Relaxed structures: Pt5HgP

Biaxial strain was applied to Pt5HgP in the (001) plane. Positive strain is tensile. Indices refer to the conventional cell of the ordered crystal (P4/mmm). The atoms and the rest of the lattice relaxed, so that the only stress is the imposed one.

Pt5HgP (P4/mmm), +1.2% biaxial strain in the (001) plane, relaxed in PBE (VASP):
{"group": "P4/mmm", "cell": {"a": 4.018, "c": 7.15}, "sites": [["Hg", "1c", 0.5, 0.5, 0], ["P", "1b", 0, 0, 0.5], ["Pt", "1a", 0, 0, 0], ["Pt", "4i", 0, 0.5, 0.3021]]}

Pt5HgP (P4/mmm), +2.4% biaxial strain in the (001) plane, relaxed in PBE (VASP):
{"group": "P4/mmm", "cell": {"a": 4.065, "c": 7.058}, "sites": [["Hg", "1c", 0.5, 0.5, 0], ["P", "1b", 0, 0, 0.5], ["Pt", "1a", 0, 0, 0], ["Pt", "4i", 0, 0.5, 0.3011]]}

Pt5HgP (P4/mmm), +3.6% biaxial strain in the (001) plane, relaxed in PBE (VASP):
{"group": "P4/mmm", "cell": {"a": 4.113, "c": 6.965}, "sites": [["Hg", "1c", 0.5, 0.5, 0], ["P", "1b", 0, 0, 0.5], ["Pt", "1a", 0, 0, 0], ["Pt", "4i", 0, 0.5, 0.2999]]}

Pt5HgP (P4/mmm), +3.6% biaxial strain in the (001) plane, other dimensions held, relaxed in PBE (VASP):
{"group": "P4/mmm", "cell": {"a": 4.113, "c": 7.241}, "sites": [["Hg", "1c", 0.5, 0.5, 0], ["P", "1b", 0, 0, 0.5], ["Pt", "1a", 0, 0, 0], ["Pt", "4i", 0, 0.5, 0.303]]}
